Computed properties of TaCuIrAl (Pmmm)

TaCuIrAl was built from TaRuIrAl (Pmmm; itself made from RuAl by substitution) by replacing Ru by Cu.

The DFT code relaxed the cell in PBEsol, with the DFT code's soft PAW datasets, plane waves to 420 eV, Gaussian smearing of 0.1 eV. A copy was also relaxed with r2SCAN.

Computing times, on virtual CPUs of a shared Intel Xeon server
Method | k-points | One run
PBEsol | 10×8×8 | 2.9 min on 1 CPU
r2SCAN | 10×8×8 | 79 s on 1 CPU
One run is the wall time to compute the 4-atom cell from scratch, at fixed geometry with those k-points, plus any analysis of its bands, orbitals and charges, which differs between methods.

A machine-learned potential finds that this structure, once disturbed, distorts and gains at least 9 meV per atom. PBEsol: This metal's shear constants change too much with the k-mesh or smearing to give. The Fermi velocity is from interpolated bands, which at times puts it 10 to 20% too low. The density of states is a broadened average over interpolated bands, and can be 20% or more from the value at the Fermi level itself.

data_TaCuIrAl
_symmetry_space_group_name_H-M 'Pmmm'
_symmetry_Int_Tables_number 47
_cell_length_a 3.369
_cell_length_b 4.096
_cell_length_c 4.221
_cell_angle_alpha 90
_cell_angle_beta 90
_cell_angle_gamma 90
loop_
_atom_site_label
_atom_site_fract_x
_atom_site_fract_y
_atom_site_fract_z
Al1 0 0.5 0.5
Cu1 0.5 0 0.5
Ta1 0 0 0
Ir1 0.5 0.5 0

Property | PBEsol | r2SCAN
Formation energy (eV/atom) | −0.281 | −0.332
Volume per atom (Å³) | 14.56 | 14.72
Bulk modulus (GPa) | 208 | 210
Density of states at E_F (states/eV per atom) | 0.54 | 0.48
Mean Fermi velocity (10⁵ m/s) | 5.4 | 5.7

It has no band gap in PBEsol, and the states at the Fermi level are mainly Ta d and Ir d. The hybrid HSEsol in a DFT program has no result, as it relaxes the crystal to another structure. The hybrid HSE06 in a DFT program has no result, as it relaxes the crystal to another structure.

At 0 K, PBEsol finds it unstable, with imaginary vibration at the zone centre (down to 40i cm⁻¹).